Mo4SSe4Te3 (Pm)

The starting structure is that of MoTe2 (P6_3/mmc), with 1/2 of the Te replaced by Se and 1/8 of the Te replaced by S in one ordered arrangement.

The geometry is from rVV10 (our DFT code, 420 eV cutoff) under symmetry constraints. Single-point runs followed with the hybrid HSEsol (VASP) and r2SCAN (our DFT code).

Computing times, on virtual CPUs of a shared Intel Xeon (Granite Rapids) server
Method | k-points | One run
rVV10 (our DFT code) | 6×9×3 | 4.1 min on 2 CPUs
r2SCAN (our DFT code) | 6×9×3 | 3.5 min on 2 CPUs
HSEsol (VASP) | 3×5×1 | not given
One run is the wall time to compute the 12-atom cell from scratch, at fixed geometry with those k-points, plus any analysis of its bands, orbitals and charges, which differs between methods.

Spin-orbit coupling is left out of the properties listed below, though the crystal holds Te. The formation energy's elemental references include the S8 molecule. In rVV10, the conduction edge lies off the points of symmetry and was only roughly located, which at times puts the electron mass 10% or more off. The geometry comes from the rVV10 functional, which tends to make lattice constants too large, by up to about 3%.

The crystal is monoclinic (Pm). Its primitive cell in fractional coordinates:
a, b, c = 5.906, 3.427, 13.632 Å; α, β, γ = 90°, 91.62°, 90°
S 0.194 0.5 0.3571
Se 0.8062 0.5 0.6324
Se 0.6772 0 0.1285
Se 0.3214 0 0.8728
Se 0.1821 0.5 0.1214
Mo 0.6449 0 0.7516
Mo 0.8625 0.5 0.247
Mo 0.1475 0.5 0.7523
Mo 0.3452 0 0.2476
Te 0.6964 0 0.3869
Te 0.8211 0.5 0.8923
Te 0.3015 0 0.6103

Property | Method and value
Band gap (eV) | rVV10 gives 0.64, HSEsol gives 1.10, r2SCAN gives 0.75
Formation energy (eV/atom) | rVV10 gives −0.472
Volume per atom (Å³) | rVV10 gives 22.98
Harmonic-mean electron mass (m_e) | rVV10 gives 0.654, r2SCAN gives 0.696
Harmonic-mean hole mass (m_e) | rVV10 gives 1.15, r2SCAN gives 1.09

In rVV10 the gap is indirect; the valence edge is mainly Mo d; the conduction edge is mainly Mo d.